Crystal record: Ag2Rh5 (I4/mmm)

Ag2Rh5 was derived from Ag2Cu5 (Immm) by replacing Cu by Rh.

Method
The geometry is from r2SCAN (500 eV cutoff) under symmetry constraints. Values from the hybrid HSE06, PBEsol and the machine-learned potential PET-OMat-S follow a separate relaxation.

Computing times, on virtual CPUs of a shared AMD EPYC server
Method | k-points | One run
r2SCAN | 13×13×13 | 2.7 min on 1 CPU
PBEsol | 13×13×13 | 1.7 min on 1 CPU
r2SCAN+rVV10 | 13×13×13 | 47 s on 2 CPUs
HSE06 | 11×11×11 | 54 s on 16 CPUs
PET-OMat-S | n/a | under 1 s on 1 CPU
PBEsol+DMFT (w2dynamics) | 14×14×14 | not given
One run is the wall time to compute the 7-atom cell from scratch, at fixed geometry with those k-points, plus any analysis of its bands, orbitals and charges, which differs between methods. DMFT's k-points and times are for primitive cells, which can have fewer atoms, and one run covers its bands and all the iterations of its loop.

HSE06 tends to make a metal's bands too wide and its moments too large, so a GGA is often nearer to measurement. The density of states is a broadened average over interpolated bands, and can be 20% or more from the value at the Fermi level itself.

Properties
Property | r2SCAN | HSE06 | PBEsol | PET-OMat-S
Formation energy (eV/atom) | 0.086 | 0.098 | 0.089 | 0.081
Volume per atom (Å³) | 14.68 | 14.60 | 14.36 | 15.06
Bulk modulus (GPa) | n/a | n/a | 217 | 171
Density of states at E_F (states/eV per atom) | 1.12 | 0.71 | 1.15 | n/a
Shear modulus (GPa) | n/a | n/a | 101 | 82
Debye temperature from elasticity (K) | n/a | n/a | 397 | 359
Highest phonon at Γ (cm⁻¹) | n/a | n/a | 239 | 223

It has no band gap in r2SCAN, and the states at the Fermi level are mainly Rh d. It has none in HSE06 either. Dynamical mean-field theory (PBEsol+DMFT in w2dynamics; U = 4.5 eV and J = 0.67 eV on Rh d) describes the paramagnet at 600 K. Such results depend on U and J. The paramagnet is a Fermi liquid. It has a mass enhancement of 1.2 and no large unscreened d moment.

Stability
At 0 K, PBEsol finds no imaginary vibration at the zone centre. In r2SCAN it is unstable against its elements.

Structure
{"space_group": "I4/mmm (No. 139)", "abc_angstrom": [2.72, 2.72, 27.777], "angles": [90, 90, 90], "sites": [["Rh", "2a", 0, 0, 0], ["Rh", "4e", 0, 0, 0.1335], ["Rh", "4e", 0, 0, 0.4315], ["Ag", "4e", 0, 0, 0.2899]]}